Relaxed structures: NaS

Films of NaS with (11-20) faces were cut to different thicknesses. Each has the bulk's composition, and bare surfaces. The in-plane lattice was held at the bulk's, and all atoms relaxed.

The (11-20) surface of NaS (P63/mmc), 4.5 Å film, relaxed in PBE (VASP):
16
Lattice="10.2774 0 0 0 7.8065 0 0 0 15.2535" pbc="T T F"
Na 7.708 0.86 6.419
Na 2.569 6.946 6.419
S 1.492 1.628 6.708
S 3.647 1.628 6.708
S 6.63 6.178 6.708
S 8.786 6.178 6.708
Na 0 3.903 6.812
Na 5.139 3.903 6.812
Na 0 0 8.441
Na 5.139 0 8.441
S 6.63 2.275 8.546
S 8.786 2.275 8.546
S 1.492 5.531 8.546
S 3.647 5.531 8.546
Na 2.569 3.043 8.835
Na 7.708 4.764 8.835

The (11-20) surface of NaS (P63/mmc), 6.8 Å film, relaxed in PBE (VASP):
24
Lattice="10.2774 0 0 0 7.8065 0 0 0 17.5071" pbc="T T F"
S 1.486 1.571 6.494
S 3.653 1.571 6.494
S 6.625 6.235 6.494
S 8.791 6.235 6.494
Na 7.708 0.897 6.57
Na 2.569 6.909 6.57
Na 0 3.903 6.767
Na 5.139 3.903 6.767
Na 0 0 8.754
Na 5.139 0 8.754
S 6.625 2.41 8.754
S 8.791 2.41 8.754
Na 2.569 2.689 8.754
Na 7.708 5.117 8.754
S 1.487 5.397 8.754
S 3.652 5.397 8.754
Na 0 3.903 10.74
Na 5.139 3.903 10.74
Na 7.708 0.897 10.937
Na 2.569 6.909 10.937
S 1.486 1.571 11.013
S 3.653 1.571 11.013
S 6.625 6.235 11.013
S 8.791 6.235 11.013

The (11-20) surface of NaS (P63/mmc), 9.0 Å film, relaxed in PBE (VASP):
32
Lattice="10.2774 0 0 0 7.8065 0 0 0 19.7606" pbc="T T F"
Na 7.708 0.912 6.498
Na 2.569 6.894 6.498
S 1.487 1.559 6.593
S 3.651 1.559 6.593
S 6.626 6.247 6.593
S 8.79 6.247 6.593
Na 0 3.903 6.729
Na 5.139 3.903 6.729
S 6.625 2.436 8.62
S 8.791 2.436 8.62
S 1.486 5.371 8.62
S 3.652 5.371 8.62
Na 0 0 8.674
Na 5.139 0 8.674
Na 2.569 2.73 8.85
Na 7.708 5.077 8.85
Na 7.708 1.174 10.91
Na 2.569 6.633 10.91
S 1.486 1.468 11.141
S 3.652 1.468 11.141
Na 0 3.903 11.087
Na 5.139 3.903 11.087
S 6.625 6.339 11.141
S 8.791 6.339 11.141
Na 0 0 13.032
Na 5.139 0 13.032
S 6.626 2.344 13.168
S 8.79 2.344 13.168
S 1.487 5.462 13.168
S 3.651 5.462 13.168
Na 2.569 2.991 13.263
Na 7.708 4.816 13.263

The (11-20) surface of NaS (P63/mmc), 11.3 Å film, relaxed in PBE (VASP):
40
Lattice="10.2774 0 0 0 7.8065 0 0 0 22.0142" pbc="T T F"
S 1.486 1.546 6.526
S 3.652 1.546 6.526
S 6.625 6.26 6.526
S 8.791 6.26 6.526
Na 7.708 0.929 6.557
Na 2.569 6.878 6.557
Na 0 3.903 6.738
Na 5.139 3.903 6.738
Na 0 0 8.69
Na 5.139 0 8.69
S 6.625 2.472 8.697
S 8.791 2.472 8.697
S 1.486 5.334 8.697
S 3.652 5.334 8.697
Na 2.569 2.681 8.784
Na 7.708 5.126 8.784
Na 7.708 1.216 11.007
S 1.483 1.371 11.007
S 3.656 1.371 11.007
Na 0 3.903 11.007
Na 5.139 3.903 11.007
S 6.622 6.436 11.007
S 8.794 6.436 11.007
Na 2.569 6.59 11.007
Na 2.569 2.681 13.23
Na 7.708 5.126 13.23
Na 0 0 13.324
Na 5.139 0 13.324
S 6.625 2.472 13.317
S 8.791 2.472 13.317
S 1.486 5.334 13.317
S 3.652 5.334 13.317
Na 0 3.903 15.277
Na 5.139 3.903 15.277
Na 7.708 0.929 15.458
S 1.486 1.546 15.489
S 3.652 1.546 15.489
S 6.625 6.26 15.489
S 8.791 6.26 15.489
Na 2.569 6.878 15.458
